Computed properties of Sn4AsP3 (Pm-3m)

Sn4AsP3 was derived from SnP (Fm-3m) by replacing 25% of the P by As in an ordered pattern.

How was it computed?
The geometry is from PBE (our DFT code, 420 eV cutoff) under symmetry constraints. Values from the machine-learned potential PET-OMAD-S and PBE+D3(BJ) (VASP) follow a separate relaxation.

Computing times, on virtual CPUs of a shared Intel Xeon (Granite Rapids) server
Method | k-points | One run
PBE (our DFT code) | 7×7×7 | 25 s on 1 CPU
PBE+D3(BJ) (VASP) | 7×7×7 | not given
PET-OMAD-S | n/a | under 1 s on 1 CPU
One run is the wall time to compute the 8-atom cell from scratch, at fixed geometry with those k-points, plus any analysis of its bands, orbitals and charges, which differs between methods.

The density of states is a broadened average over interpolated bands, and can be 20% or more from the value at the Fermi level itself. The formation energy's elemental references include orthorhombic P.

Where are the atoms?
The crystal is cubic (Pm-3m). Its primitive cell in extended XYZ format, in Å:
8
Lattice="-5.6506 0 0 0 0 -5.6506 0 -5.6506 0" pbc="T T T"
As 0 0 0
P 0 -2.825 -2.825
P -2.825 -2.825 0
P -2.825 0 -2.825
Sn -2.825 -2.825 -2.825
Sn -2.825 0 0
Sn 0 0 -2.825
Sn 0 -2.825 0

What does the calculation predict?
Property | PBE | PET-OMAD-S | PBE+D3(BJ)
Formation energy (eV/atom) | −0.017 | −0.071 | −0.084
Volume per atom (Å³) | 22.55 | 21.53 | 21.64
Bulk modulus (GPa) | 71 | 76 | n/a
Density of states within 0.4 eV of E_F (states/eV per atom) | 0.36 | n/a | 0.34
Shear modulus (GPa) | 37 | 40 | n/a
Debye temperature from elasticity (K) | 293 | 303 | n/a

It has no band gap in PBE, and the states at the Fermi level are mainly P p, Sn p and Sn s.

What is known of its stability?
At 0 K, PBE finds no imaginary vibration at the zone centre. Its PBE energy of mixing from SnP and SnAs in the Fm-3m structure is +11 meV/atom.